Relaxed structures: NaBiZr2O6

In NaBiZr2O6, every Zr atom was replaced by Nb, Ru, Sn or Hf. Each began in the structure of NaBiZr2O6, and the atoms and the lattice relaxed within its symmetry.

NaBiSn2O6 (P4mm), unstable to distortion according to a learned potential, relaxed in PBE (VASP):
{"group": "P4mm", "cell": {"a": 5.82, "c": 4.135}, "sites": [["Bi", "1b", 0.5, 0.5, 0.6102], ["Na", "1a", 0, 0, 0.5747], ["O", "2c", 0, 0.5, 0.4746], ["O", "4d", 0.2653, 0.2653, 0.9262], ["Sn", "2c", 0, 0.5, 0.9906]]}

NaBiNb2O6 (P4mm), held on the lattice of NaBiZr2O6, relaxed in PBE (VASP):
{"group": "P4mm", "cell": {"a": 5.857, "c": 4.293}, "sites": [["Bi", "1b", 0.5, 0.5, 0.6397], ["Na", "1a", 0, 0, 0.6121], ["Nb", "2c", 0, 0.5, 0.0075], ["O", "2c", 0, 0.5, 0.4346], ["O", "4d", 0.2572, 0.2572, 0.921]]}
